Relaxed structures: Si5CGe4

A uniaxial stress strained Si5CGe4 along [0001]. Positive strain is tensile. Indices refer to the conventional cell of the ordered crystal (R3m). The atoms and the rest of the lattice relaxed, so that the only stress is the imposed one.

Si5CGe4 (R3m), relaxed in r2SCAN (VASP):
{"group": "R3m", "cell": {"a": 3.775, "c": 46.366}, "sites": [["C", "3a", 0, 0, 0.1517], ["Ge", "3a", 0, 0, 0.3516], ["Ge", "3a", 0, 0, 0.545], ["Ge", "3a", 0, 0, 0.755], ["Ge", "3a", 0, 0, 0.9483], ["Si", "3a", 0, 0, 0.1927], ["Si", "3a", 0, 0, 0.4032], ["Si", "3a", 0, 0, 0.5964], ["Si", "3a", 0, 0, 0.8063], ["Si", "3a", 0, 0, 0.9998]]}

Si5CGe4 (R3m), -2% uniaxial strain along [0001], relaxed in r2SCAN (VASP):
{"group": "R3m", "cell": {"a": 3.789, "c": 45.44}, "sites": [["C", "3a", 0, 0, 0.1514], ["Ge", "3a", 0, 0, 0.3515], ["Ge", "3a", 0, 0, 0.5449], ["Ge", "3a", 0, 0, 0.7547], ["Ge", "3a", 0, 0, 0.9482], ["Si", "3a", 0, 0, 0.0001], ["Si", "3a", 0, 0, 0.1929], ["Si", "3a", 0, 0, 0.4034], ["Si", "3a", 0, 0, 0.5967], ["Si", "3a", 0, 0, 0.8064]]}

Si5CGe4 (R3m), -2% uniaxial strain along [0001], relaxed in PBEsol (VASP):
{"group": "R3m", "cell": {"a": 3.781, "c": 45.453}, "sites": [["C", "3a", 0, 0, 0.849], ["Ge", "3a", 0, 0, 0.0518], ["Ge", "3a", 0, 0, 0.245], ["Ge", "3a", 0, 0, 0.4552], ["Ge", "3a", 0, 0, 0.6483], ["Si", "3a", 0, 0, 0.1933], ["Si", "3a", 0, 0, 0.4035], ["Si", "3a", 0, 0, 0.5964], ["Si", "3a", 0, 0, 0.8075], ["Si", "3a", 0, 0, 0.9999]]}

Si5CGe4 (R3m), -1% uniaxial strain along [0001], relaxed in r2SCAN (VASP):
{"group": "R3m", "cell": {"a": 3.782, "c": 45.903}, "sites": [["C", "3a", 0, 0, 0.1515], ["Ge", "3a", 0, 0, 0.3516], ["Ge", "3a", 0, 0, 0.545], ["Ge", "3a", 0, 0, 0.7548], ["Ge", "3a", 0, 0, 0.9482], ["Si", "3a", 0, 0, 0.1928], ["Si", "3a", 0, 0, 0.4033], ["Si", "3a", 0, 0, 0.5965], ["Si", "3a", 0, 0, 0.8063], ["Si", "3a", 0, 0, 0.9999]]}

Si5CGe4 (R3m), -1% uniaxial strain along [0001], relaxed in PBEsol (VASP):
{"group": "R3m", "cell": {"a": 3.772, "c": 45.917}, "sites": [["C", "3a", 0, 0, 0.8488], ["Ge", "3a", 0, 0, 0.0517], ["Ge", "3a", 0, 0, 0.2448], ["Ge", "3a", 0, 0, 0.4552], ["Ge", "3a", 0, 0, 0.6482], ["Si", "3a", 0, 0, 0.0001], ["Si", "3a", 0, 0, 0.1933], ["Si", "3a", 0, 0, 0.4037], ["Si", "3a", 0, 0, 0.5965], ["Si", "3a", 0, 0, 0.8076]]}

Si5CGe4 (R3m), +1% uniaxial strain along [0001], relaxed in r2SCAN (VASP):
{"group": "R3m", "cell": {"a": 3.769, "c": 46.831}, "sites": [["C", "3a", 0, 0, 0.1518], ["Ge", "3a", 0, 0, 0.3517], ["Ge", "3a", 0, 0, 0.5451], ["Ge", "3a", 0, 0, 0.7551], ["Ge", "3a", 0, 0, 0.9483], ["Si", "3a", 0, 0, 0.1926], ["Si", "3a", 0, 0, 0.4031], ["Si", "3a", 0, 0, 0.5962], ["Si", "3a", 0, 0, 0.8063], ["Si", "3a", 0, 0, 0.9997]]}

Si5CGe4 (R3m), +1% uniaxial strain along [0001], relaxed in PBEsol (VASP):
{"group": "R3m", "cell": {"a": 3.757, "c": 46.844}, "sites": [["C", "3a", 0, 0, 0.8485], ["Ge", "3a", 0, 0, 0.0516], ["Ge", "3a", 0, 0, 0.2445], ["Ge", "3a", 0, 0, 0.4551], ["Ge", "3a", 0, 0, 0.648], ["Si", "3a", 0, 0, 0.0003], ["Si", "3a", 0, 0, 0.1933], ["Si", "3a", 0, 0, 0.404], ["Si", "3a", 0, 0, 0.5967], ["Si", "3a", 0, 0, 0.8079]]}

Si5CGe4 (R3m), +2% uniaxial strain along [0001], relaxed in r2SCAN (VASP):
{"group": "R3m", "cell": {"a": 3.763, "c": 47.294}, "sites": [["C", "3a", 0, 0, 0.1519], ["Ge", "3a", 0, 0, 0.3518], ["Ge", "3a", 0, 0, 0.5451], ["Ge", "3a", 0, 0, 0.7552], ["Ge", "3a", 0, 0, 0.9484], ["Si", "3a", 0, 0, 0.1925], ["Si", "3a", 0, 0, 0.4031], ["Si", "3a", 0, 0, 0.5961], ["Si", "3a", 0, 0, 0.8063], ["Si", "3a", 0, 0, 0.9996]]}

Si5CGe4 (R3m), +2% uniaxial strain along [0001], relaxed in PBEsol (VASP):
{"group": "R3m", "cell": {"a": 3.75, "c": 47.308}, "sites": [["C", "3a", 0, 0, 0.1516], ["Ge", "3a", 0, 0, 0.3521], ["Ge", "3a", 0, 0, 0.545], ["Ge", "3a", 0, 0, 0.7556], ["Ge", "3a", 0, 0, 0.9485], ["Si", "3a", 0, 0, 0.192], ["Si", "3a", 0, 0, 0.4032], ["Si", "3a", 0, 0, 0.5959], ["Si", "3a", 0, 0, 0.8067], ["Si", "3a", 0, 0, 0.9995]]}

Si5CGe4 (R3m), +2% uniaxial strain along [0001], other dimensions held, relaxed in r2SCAN (VASP):
{"group": "R3m", "cell": {"a": 3.775, "c": 47.294}, "sites": [["C", "3a", 0, 0, 0.152], ["Ge", "3a", 0, 0, 0.3518], ["Ge", "3a", 0, 0, 0.5451], ["Ge", "3a", 0, 0, 0.7551], ["Ge", "3a", 0, 0, 0.9484], ["Si", "3a", 0, 0, 0.1925], ["Si", "3a", 0, 0, 0.4031], ["Si", "3a", 0, 0, 0.5961], ["Si", "3a", 0, 0, 0.8063], ["Si", "3a", 0, 0, 0.9996]]}

Si5CGe4 (R3m), +2% uniaxial strain along [0001], other dimensions held, relaxed in PBEsol (VASP):
{"group": "R3m", "cell": {"a": 3.765, "c": 47.308}, "sites": [["C", "3a", 0, 0, 0.1516], ["Ge", "3a", 0, 0, 0.352], ["Ge", "3a", 0, 0, 0.545], ["Ge", "3a", 0, 0, 0.7555], ["Ge", "3a", 0, 0, 0.9484], ["Si", "3a", 0, 0, 0.1921], ["Si", "3a", 0, 0, 0.4032], ["Si", "3a", 0, 0, 0.5959], ["Si", "3a", 0, 0, 0.8067], ["Si", "3a", 0, 0, 0.9996]]}
